PbLaAlO4 (I4mm)

PbLaAlO4 was modelled from SrLaAlO4 (I4mm) by replacing Sr by Pb.

Structure relaxed by PBEsol in the program VASP. Also run on that structure: G0W0@PBE (VASP). Relaxed separately: the machine-learned potential SevenNet-l3i5 and r2SCAN (VASP).

Computing times, on virtual CPUs of a shared server
Method | k-points | One run
PBEsol (VASP) | 6×6×6 | not given
r2SCAN (VASP) | 6×6×6 | not given
HSE06@PBE (GPAW) | 4×4×4 | 12 min on 2 CPUs
G0W0@PBE (VASP) | 3×3×3 | not given
SevenNet-l3i5 | n/a | under 1 s on 1 CPU
One run is the wall time to compute the 7-atom cell from scratch, at fixed geometry with those k-points, plus any analysis of its bands, orbitals and charges, which differs between methods.

The G0W0@PBE k-mesh misses a band edge, which was reached by a step of 0.70 eV along the PBEsol bands. Spin-orbit coupling is left out of the properties listed below, though the crystal holds Pb. In PBEsol, the conduction edge lies off the points of symmetry and was only roughly located, which at times puts the electron mass 10% or more off. In PBEsol, the valence edge lies off the points of symmetry and was only roughly located, which at times puts the hole mass 10% or more off.

Property | Method and value
Band gap (eV) | PBEsol gives 2.33, G0W0@PBE gives 4.18, r2SCAN gives 2.76
Formation energy (eV/atom) | PBEsol gives −2.687, SevenNet-l3i5 gives −2.562
Volume per atom (Å³) | PBEsol gives 12.77, SevenNet-l3i5 gives 13.34, r2SCAN gives 12.93
Mean static permittivity | PBEsol gives 48.1
Bulk modulus (GPa) | PBEsol gives 157, SevenNet-l3i5 gives 139, r2SCAN gives 158
Harmonic-mean electron mass (m_e) | PBEsol gives 0.560
Harmonic-mean hole mass (m_e) | PBEsol gives 0.63
Mean electronic permittivity | PBEsol gives 5.99

In PBEsol the valence edge is mainly O p and Pb s.

At 0 K, PBEsol finds no imaginary vibration at the zone centre.

{"space_group": "I4mm (No. 107)", "abc_angstrom": [3.771, 3.771, 12.575], "angles": [90, 90, 90], "sites": [["O", "2a", 0, 0, 0.1595], ["O", "2a", 0, 0, 0.8385], ["O", "4b", 0, 0.5, 0.0083], ["Al", "2a", 0, 0, 0.9938], ["Pb", "2a", 0, 0, 0.3518], ["La", "2a", 0, 0, 0.6397]]}

Al has 6 O at 1.89 to 2.08 Å.